Relaxed structures: KTlTe2

In KTlTe2, a fraction x of the Tl atoms was replaced by In. Every composition used one cell of 8 atoms with 2 of these sites, and the atoms and the lattice relaxed.

KTlTe2 (I4/mcm), relaxed in PBEsol (VASP):
{"group": "I4/mcm", "cell": {"a": 8.56, "c": 7.336}, "sites": [["K", "4a", 0, 0, 0.25], ["Te", "8h", 0.1856, 0.3144, 0.5], ["Tl", "4b", 0, 0.5, 0.25]]}

KTlTe2 (I4/mcm), relaxed in vdW-DF3-opt1 (Quantum ESPRESSO):
{"group": "I4/mcm", "cell": {"a": 8.514, "c": 7.349}, "sites": [["K", "4a", 0, 0, 0.25], ["Te", "8h", 0.1875, 0.3125, 0.5], ["Tl", "4b", 0, 0.5, 0.25]]}

KTlTe2 (I4/mcm), relaxed in LDA (GPAW):
{"group": "I4/mcm", "cell": {"a": 8.381, "c": 7.178}, "sites": [["K", "4a", 0, 0, 0.25], ["Te", "8h", 0.1882, 0.3118, 0.5], ["Tl", "4b", 0, 0.5, 0.25]]}

KTlTe2 (I4/mcm), relaxed in B3PW91 (VASP):
{"group": "I4/mcm", "cell": {"a": 8.81, "c": 7.532}, "sites": [["K", "4a", 0, 0, 0.25], ["Te", "8h", 0.1766, 0.3234, 0.5], ["Tl", "4b", 0, 0.5, 0.25]]}

KTlTe2 (I4/mcm), relaxed in vdW-DF-cx (SIESTA):
{"group": "I4/mcm", "cell": {"a": 8.581, "c": 7.427}, "sites": [["K", "4a", 0, 0, 0.25], ["Te", "8h", 0.1892, 0.3108, 0.5], ["Tl", "4b", 0, 0.5, 0.25]]}

KInTe2 (I4/mcm), relaxed in r2SCAN (VASP):
{"group": "I4/mcm", "cell": {"a": 8.732, "c": 7.391}, "sites": [["In", "4b", 0, 0.5, 0.25], ["K", "4a", 0, 0, 0.25], ["Te", "8h", 0.174, 0.326, 0.5]]}

KInTe2 (I4/mcm), relaxed in vdW-DF3-opt1 (Quantum ESPRESSO):
{"group": "I4/mcm", "cell": {"a": 8.508, "c": 7.283}, "sites": [["In", "4b", 0, 0.5, 0.25], ["K", "4a", 0, 0, 0.25], ["Te", "8h", 0.1799, 0.3201, 0.5]]}

KInTe2 (I4/mcm), relaxed in LDA (GPAW):
{"group": "I4/mcm", "cell": {"a": 8.36, "c": 7.147}, "sites": [["In", "4b", 0, 0.5, 0.25], ["K", "4a", 0, 0, 0.25], ["Te", "8h", 0.1814, 0.3186, 0.5]]}

KInTe2 (I4/mcm), relaxed in B3PW91 (VASP):
{"group": "I4/mcm", "cell": {"a": 8.812, "c": 7.417}, "sites": [["In", "4b", 0, 0.5, 0.25], ["K", "4a", 0, 0, 0.25], ["Te", "8h", 0.1716, 0.3284, 0.5]]}
